Relaxed structures: Cd3Zn3S4Te2

One point defect at a time was put into Cd3Zn3S4Te2: S vacancy (site 2 of 4); Te-on-S antisite (site 2 of 4); Te vacancy (site 2 of 2). The perfect cell has 36 atoms. Its lattice was held, and the atoms relaxed.

Cd3Zn3S4Te2 (P3m1), relaxed in HSE06:
{"group": "P3m1", "cell": {"a": 4.173, "c": 20.407}, "sites": [["Cd", "1a", 0, 0, 0.4867], ["Cd", "1a", 0, 0, 0.9968], ["Cd", "1c", "2/3", "1/3", 0.8298], ["S", "1b", "1/3", "2/3", 0.445], ["S", "1b", "1/3", "2/3", 0.7886], ["S", "1c", "2/3", "1/3", 0.2992], ["S", "1c", "2/3", "1/3", 0.9544], ["Te", "1a", 0, 0, 0.1352], ["Te", "1a", 0, 0, 0.6251], ["Zn", "1b", "1/3", "2/3", 0.3303], ["Zn", "1b", "1/3", "2/3", 0.6743], ["Zn", "1c", "2/3", "1/3", 0.1846]]}

Cd3Zn3S4Te2 (P3m1), relaxed in r2SCAN+rVV10:
{"group": "P3m1", "cell": {"a": 4.138, "c": 20.249}, "sites": [["Cd", "1a", 0, 0, 0.0025], ["Cd", "1a", 0, 0, 0.5134], ["Cd", "1c", "2/3", "1/3", 0.1704], ["S", "1b", "1/3", "2/3", 0.212], ["S", "1b", "1/3", "2/3", 0.5558], ["S", "1c", "2/3", "1/3", 0.0456], ["S", "1c", "2/3", "1/3", 0.7005], ["Te", "1a", 0, 0, 0.3749], ["Te", "1a", 0, 0, 0.864], ["Zn", "1b", "1/3", "2/3", 0.326], ["Zn", "1b", "1/3", "2/3", 0.6703], ["Zn", "1c", "2/3", "1/3", 0.8148]]}

A neutral S vacancy (site 2 of 4) in Cd3Zn3S4Te2 (P3m1), 36-atom cell, relaxed in HSE06:
{"group": "P31m", "cell": {"a": 7.228, "c": 20.407}, "sites": [["Cd", "3c", 0, 0.2796, 0.4809], ["Cd", "3c", 0, 0.3331, 0.9972], ["Cd", "3c", 0, 0.6639, 0.8283], ["S", "1a", 0, 0, 0.7896], ["S", "2b", "1/3", "2/3", 0.4498], ["S", "2b", "1/3", "2/3", 0.785], ["S", "3c", 0, 0.6661, 0.9543], ["S", "3c", 0, 0.6713, 0.3031], ["Te", "3c", 0, 0.3274, 0.6212], ["Te", "3c", 0, 0.3344, 0.1373], ["Zn", "1a", 0, 0, 0.33], ["Zn", "1a", 0, 0, 0.6754], ["Zn", "2b", "1/3", "2/3", 0.3372], ["Zn", "2b", "1/3", "2/3", 0.6689], ["Zn", "3c", 0, 0.6683, 0.1873]]}

A neutral S vacancy (site 2 of 4) in Cd3Zn3S4Te2 (P3m1), 36-atom cell, relaxed in PBEsol:
{"group": "P31m", "cell": {"a": 7.141, "c": 20.18}, "sites": [["Cd", "3c", 0, 0.2746, 0.4785], ["Cd", "3c", 0, 0.333, 0.9981], ["Cd", "3c", 0, 0.6628, 0.8279], ["S", "1a", 0, 0, 0.7891], ["S", "2b", "1/3", "2/3", 0.4501], ["S", "2b", "1/3", "2/3", 0.783], ["S", "3c", 0, 0.666, 0.9541], ["S", "3c", 0, 0.6711, 0.3046], ["Te", "3c", 0, 0.3258, 0.6194], ["Te", "3c", 0, 0.3354, 0.1384], ["Zn", "1a", 0, 0, 0.3373], ["Zn", "1a", 0, 0, 0.6753], ["Zn", "2b", "1/3", "2/3", 0.337], ["Zn", "2b", "1/3", "2/3", 0.667], ["Zn", "3c", 0, 0.67, 0.189]]}

A neutral S vacancy (site 2 of 4) in Cd3Zn3S4Te2 (P3m1), 36-atom cell, relaxed in r2SCAN:
{"group": "P31m", "cell": {"a": 7.203, "c": 20.342}, "sites": [["Cd", "3c", 0, 0.273, 0.4796], ["Cd", "3c", 0, 0.333, 0.9979], ["Cd", "3c", 0, 0.6634, 0.8278], ["S", "1a", 0, 0, 0.7889], ["S", "2b", "1/3", "2/3", 0.4499], ["S", "2b", "1/3", "2/3", 0.7836], ["S", "3c", 0, 0.666, 0.9542], ["S", "3c", 0, 0.6715, 0.3038], ["Te", "3c", 0, 0.3271, 0.6206], ["Te", "3c", 0, 0.3347, 0.1385], ["Zn", "1a", 0, 0, 0.3313], ["Zn", "1a", 0, 0, 0.6751], ["Zn", "2b", "1/3", "2/3", 0.3377], ["Zn", "2b", "1/3", "2/3", 0.6678], ["Zn", "3c", 0, 0.6688, 0.1883]]}

A neutral S vacancy (site 2 of 4) in Cd3Zn3S4Te2 (P3m1), 36-atom cell, relaxed in r2SCAN+rVV10:
{"group": "P31m", "cell": {"a": 7.166, "c": 20.249}, "sites": [["Cd", "3c", 0, 0.2726, 0.4782], ["Cd", "3c", 0, 0.3329, 0.9984], ["Cd", "3c", 0, 0.6627, 0.8276], ["S", "1a", 0, 0, 0.7887], ["S", "2b", "1/3", "2/3", 0.4501], ["S", "2b", "1/3", "2/3", 0.7825], ["S", "3c", 0, 0.6659, 0.954], ["S", "3c", 0, 0.6716, 0.3049], ["Te", "3c", 0, 0.3262, 0.6192], ["Te", "3c", 0, 0.3353, 0.1389], ["Zn", "1a", 0, 0, 0.3377], ["Zn", "1a", 0, 0, 0.6749], ["Zn", "2b", "1/3", "2/3", 0.3373], ["Zn", "2b", "1/3", "2/3", 0.6666], ["Zn", "3c", 0, 0.6699, 0.1893]]}

A neutral Te-on-S antisite (site 2 of 4) in Cd3Zn3S4Te2 (P3m1), 36-atom cell, relaxed in HSE06:
{"group": "P31m", "cell": {"a": 7.228, "c": 20.407}, "sites": [["Cd", "3c", 0, 0.3337, 0.9958], ["Cd", "3c", 0, 0.3627, 0.4917], ["Cd", "3c", 0, 0.6694, 0.8306], ["S", "1a", 0, 0, 0.7878], ["S", "2b", "1/3", "2/3", 0.4428], ["S", "2b", "1/3", "2/3", 0.7922], ["S", "3c", 0, 0.6639, 0.2957], ["S", "3c", 0, 0.6672, 0.9546], ["Te", "1a", 0, 0, 0.4484], ["Te", "3c", 0, 0.3319, 0.1332], ["Te", "3c", 0, 0.3385, 0.6288], ["Zn", "1a", 0, 0, 0.3216], ["Zn", "1a", 0, 0, 0.673], ["Zn", "2b", "1/3", "2/3", 0.3276], ["Zn", "2b", "1/3", "2/3", 0.6789], ["Zn", "3c", 0, 0.6642, 0.1816]]}

A neutral Te-on-S antisite (site 2 of 4) in Cd3Zn3S4Te2 (P3m1), 36-atom cell, relaxed in PBEsol:
{"group": "P31m", "cell": {"a": 7.141, "c": 20.18}, "sites": [["Cd", "3c", 0, 0.3339, 0.9961], ["Cd", "3c", 0, 0.364, 0.4918], ["Cd", "3c", 0, 0.6701, 0.8306], ["S", "1a", 0, 0, 0.7869], ["S", "2b", "1/3", "2/3", 0.4419], ["S", "2b", "1/3", "2/3", 0.7922], ["S", "3c", 0, 0.664, 0.296], ["S", "3c", 0, 0.6674, 0.9546], ["Te", "1a", 0, 0, 0.4484], ["Te", "3c", 0, 0.3319, 0.1336], ["Te", "3c", 0, 0.3391, 0.6288], ["Zn", "1a", 0, 0, 0.3214], ["Zn", "1a", 0, 0, 0.6722], ["Zn", "2b", "1/3", "2/3", 0.3269], ["Zn", "2b", "1/3", "2/3", 0.6792], ["Zn", "3c", 0, 0.6643, 0.182]]}

A neutral Te-on-S antisite (site 2 of 4) in Cd3Zn3S4Te2 (P3m1), 36-atom cell, relaxed in r2SCAN:
{"group": "P31m", "cell": {"a": 7.203, "c": 20.342}, "sites": [["Cd", "3c", 0, 0.3338, 0.9963], ["Cd", "3c", 0, 0.3639, 0.4918], ["Cd", "3c", 0, 0.6698, 0.8305], ["S", "1a", 0, 0, 0.7869], ["S", "2b", "1/3", "2/3", 0.4418], ["S", "2b", "1/3", "2/3", 0.7918], ["S", "3c", 0, 0.6639, 0.2957], ["S", "3c", 0, 0.6674, 0.9546], ["Te", "1a", 0, 0, 0.4482], ["Te", "3c", 0, 0.332, 0.134], ["Te", "3c", 0, 0.3387, 0.6291], ["Zn", "1a", 0, 0, 0.3216], ["Zn", "1a", 0, 0, 0.6725], ["Zn", "2b", "1/3", "2/3", 0.3271], ["Zn", "2b", "1/3", "2/3", 0.6789], ["Zn", "3c", 0, 0.6644, 0.182]]}

A neutral Te-on-S antisite (site 2 of 4) in Cd3Zn3S4Te2 (P3m1), 36-atom cell, relaxed in r2SCAN+rVV10:
{"group": "P31m", "cell": {"a": 7.166, "c": 20.249}, "sites": [["Cd", "3c", 0, 0.334, 0.9963], ["Cd", "3c", 0, 0.3648, 0.4918], ["Cd", "3c", 0, 0.6703, 0.8305], ["S", "1a", 0, 0, 0.7866], ["S", "2b", "1/3", "2/3", 0.4414], ["S", "2b", "1/3", "2/3", 0.7921], ["S", "3c", 0, 0.664, 0.2959], ["S", "3c", 0, 0.6675, 0.9546], ["Te", "1a", 0, 0, 0.4485], ["Te", "3c", 0, 0.332, 0.1339], ["Te", "3c", 0, 0.3391, 0.629], ["Zn", "1a", 0, 0, 0.3216], ["Zn", "1a", 0, 0, 0.6721], ["Zn", "2b", "1/3", "2/3", 0.3266], ["Zn", "2b", "1/3", "2/3", 0.6792], ["Zn", "3c", 0, 0.6645, 0.1821]]}

A neutral Te vacancy (site 2 of 2) in Cd3Zn3S4Te2 (P3m1), 36-atom cell, relaxed in HSE06:
35
Lattice="0 7.2276 0 -6.2593 -3.6138 0 0 0 20.4069" pbc="T T T"
Cd -5.997 -3.459 0.715
Te -4.268 0.08 2.71
Te -2.068 3.496 2.71
Zn -6.16 -1.712 3.433
Zn -4.565 2.754 3.433
Zn -2.431 -1.4 3.793
S -0.07 2.269 5.851
S -4.332 2.423 5.851
S -2.163 -1.246 6.049
Zn -2.124 1.175 6.601
Zn -0.048 4.806 6.601
Zn -4.379 -2.525 6.697
S -4.245 -2.447 9.03
S -2.154 1.186 8.964
S -0.053 4.774 8.964
Cd -4.228 -0.021 9.899
Cd -0.079 -0.043 9.911
Cd -2.135 3.582 9.899
Te -6.243 -3.601 12.771
Te -4.154 0.019 12.751
Te -2.064 3.626 12.751
Zn -4.138 -2.386 13.807
Zn -6.237 1.215 13.817
Zn -2.069 1.223 13.817
S -4.077 -2.351 16.158
S -6.204 1.209 16.165
S -2.058 1.256 16.165
Cd -6.195 -1.223 17.062
Cd -1.972 -1.135 17.095
Cd -4.16 2.48 17.062
S -6.13 -1.233 19.623
S -4.135 2.541 19.623
S -1.813 -1.044 19.662
Cd -4.017 0.066 20.278
Cd -1.955 3.721 20.278

A neutral Te vacancy (site 2 of 2) in Cd3Zn3S4Te2 (P3m1), 36-atom cell, relaxed in PBEsol:
35
Lattice="0 7.1409 0 -6.1842 -3.5704 0 0 0 20.1801" pbc="T T T"
Cd -5.902 -3.404 0.78
Te -4.238 0.094 2.685
Te -2.04 3.429 2.685
Zn -6.06 -1.75 3.375
Zn -4.549 2.772 3.375
Zn -2.422 -1.395 3.749
S -0.071 2.239 5.764
S -4.284 2.394 5.764
S -2.149 -1.237 5.987
Zn -2.127 1.174 6.497
Zn -0.05 4.717 6.497
Zn -4.308 -2.484 6.606
S -2.135 1.174 8.84
S -0.053 4.71 8.84
S -4.195 -2.418 8.918
Cd -4.178 -0.02 9.788
Cd -0.086 -0.046 9.784
Cd -2.109 3.538 9.788
Te -6.169 -3.558 12.627
Te -4.105 0.02 12.612
Te -2.038 3.581 12.612
Zn -4.089 -2.358 13.656
Zn -6.163 1.202 13.669
Zn -2.044 1.207 13.669
S -4.021 -2.318 15.979
S -6.13 1.188 15.989
S -2.039 1.243 15.989
Cd -6.12 -1.216 16.887
Cd -1.943 -1.119 16.925
Cd -4.116 2.454 16.887
S -6.044 -1.234 19.426
S -4.093 2.528 19.426
S -1.749 -1.007 19.469
Cd -3.952 0.07 20.059
Cd -1.918 3.688 20.059

A neutral Te vacancy (site 2 of 2) in Cd3Zn3S4Te2 (P3m1), 36-atom cell, relaxed in r2SCAN:
35
Lattice="0 7.203 0 -6.238 -3.6015 0 0 0 20.3417" pbc="T T T"
Cd -5.953 -3.434 0.807
Te -4.255 0.08 2.704
Te -2.061 3.483 2.704
Zn -6.127 -1.723 3.417
Zn -4.559 2.763 3.417
Zn -2.447 -1.41 3.792
S -0.071 2.257 5.821
S -4.322 2.416 5.821
S -2.162 -1.245 6.031
Zn -2.126 1.173 6.564
Zn -0.05 4.78 6.564
Zn -4.364 -2.516 6.669
S -2.151 1.183 8.912
S -0.054 4.754 8.912
S -4.233 -2.441 8.986
Cd -4.214 -0.021 9.866
Cd -0.086 -0.046 9.875
Cd -2.128 3.569 9.866
Te -6.222 -3.589 12.738
Te -4.14 0.019 12.716
Te -2.056 3.613 12.716
Zn -4.123 -2.377 13.762
Zn -6.217 1.21 13.774
Zn -2.063 1.219 13.774
S -4.059 -2.34 16.096
S -6.185 1.197 16.105
S -2.059 1.253 16.105
Cd -6.176 -1.229 17.014
Cd -4.155 2.474 17.014
Cd -1.962 -1.129 17.052
S -6.1 -1.247 19.572
S -1.772 -1.02 19.614
S -4.133 2.549 19.572
Cd -3.992 0.069 20.201
Cd -1.939 3.716 20.201

A neutral Te vacancy (site 2 of 2) in Cd3Zn3S4Te2 (P3m1), 36-atom cell, relaxed in r2SCAN+rVV10:
35
Lattice="0 7.1664 0 -6.2063 -3.5832 0 0 0 20.2491" pbc="T T T"
Cd -5.932 -3.421 0.829
Te -4.242 0.084 2.691
Te -2.051 3.456 2.691
Zn -6.095 -1.741 3.395
Zn -4.558 2.763 3.395
Zn -2.412 -1.389 3.758
S -0.069 2.248 5.789
S -4.296 2.405 5.789
S -2.148 -1.237 5.999
Zn -2.133 1.18 6.519
Zn -0.047 4.734 6.519
Zn -4.322 -2.492 6.629
S -4.209 -2.427 8.943
S -2.141 1.18 8.863
S -0.052 4.728 8.863
Cd -4.191 -0.019 9.823
Cd -0.087 -0.047 9.822
Cd -2.115 3.551 9.823
Te -6.19 -3.57 12.675
Te -4.118 0.02 12.657
Te -2.044 3.595 12.657
Zn -4.102 -2.365 13.701
Zn -6.185 1.205 13.715
Zn -2.052 1.212 13.715
S -4.035 -2.326 16.028
S -6.156 1.187 16.038
S -2.053 1.247 16.038
Cd -6.146 -1.229 16.945
Cd -4.14 2.463 16.945
Cd -1.95 -1.123 16.986
S -6.068 -1.255 19.492
S -1.75 -1.007 19.539
S -4.124 2.544 19.492
Cd -3.972 0.071 20.11
Cd -1.928 3.696 20.11
